Relaxed structures: PbSnTe2

Sheets with different numbers of (001) layers were taken from layered PbSnTe2, stacked as in the bulk. Indices refer to the conventional cell of the ordered crystal (Amm2). Each sheet stands free in vacuum, and its atoms and in-plane lattice relaxed.

A sheet of PbSnTe2 (Amm2), 1 layer, relaxed in r2SCAN+rVV10 (VASP):
4
Lattice="4.5766 0 0 0 4.5766 0 0 0 16.0674" pbc="T T F"
Te 0 2.288 6.412
Sn 2.288 0 6.646
Pb 0 2.288 9.385
Te 2.288 0 9.564

A sheet of PbSnTe2 (Amm2), 1 layer, relaxed in rev-vdW-DF2 (VASP):
4
Lattice="4.5823 0 0 0 4.5832 0 0 0 16.0674" pbc="T T F"
Te 0 2.292 6.373
Sn 2.291 0 6.657
Pb 0 2.292 9.37
Te 2.291 0 9.606

A sheet of PbSnTe2 (Amm2), 2 layers, relaxed in r2SCAN+rVV10 (VASP):
8
Lattice="4.5493 0 0 0 4.6094 0 0 0 22.3235" pbc="T T F"
Te 0 2.305 6.421
Sn 2.275 0 6.555
Pb 0 2.305 9.415
Te 2.275 0 9.46
Te 2.275 2.305 12.774
Sn 0 0 12.87
Pb 2.275 2.305 15.746
Te 0 0 15.796

A sheet of PbSnTe2 (Amm2), 2 layers, relaxed in rev-vdW-DF2 (VASP):
8
Lattice="4.5485 0 0 0 4.6292 0 0 0 22.3235" pbc="T T F"
Te 0 2.315 6.397
Sn 2.274 0 6.58
Pb 0 2.315 9.416
Te 2.274 0 9.519
Te 2.274 2.315 12.722
Sn 0 0 12.861
Pb 2.274 2.315 15.722
Te 0 0 15.819

A sheet of PbSnTe2 (Amm2), 3 layers, relaxed in r2SCAN+rVV10 (VASP):
12
Lattice="4.5441 0 0 0 4.6126 0 0 0 28.5797" pbc="T T F"
Te 0 2.306 6.398
Sn 2.272 0 6.528
Te 2.272 0 9.434
Pb 0 2.306 9.393
Sn 0 0 12.777
Te 2.272 2.306 12.778
Te 0 0 15.696
Pb 2.272 2.306 15.773
Sn 2.272 0 19.148
Te 0 2.306 19.059
Pb 0 2.306 22.032
Te 2.272 0 22.075

A sheet of PbSnTe2 (Amm2), 3 layers, relaxed in rev-vdW-DF2 (VASP):
12
Lattice="4.5415 0 0 0 4.6372 0 0 0 28.5797" pbc="T T F"
Te 0 2.319 6.392
Sn 2.271 0 6.569
Pb 0 2.319 9.413
Te 2.271 0 9.507
Te 2.271 2.319 12.744
Sn 0 0 12.778
Te 0 0 15.731
Pb 2.271 2.319 15.77
Te 0 2.319 18.992
Sn 2.271 0 19.122
Pb 0 2.319 21.993
Te 2.271 0 22.08
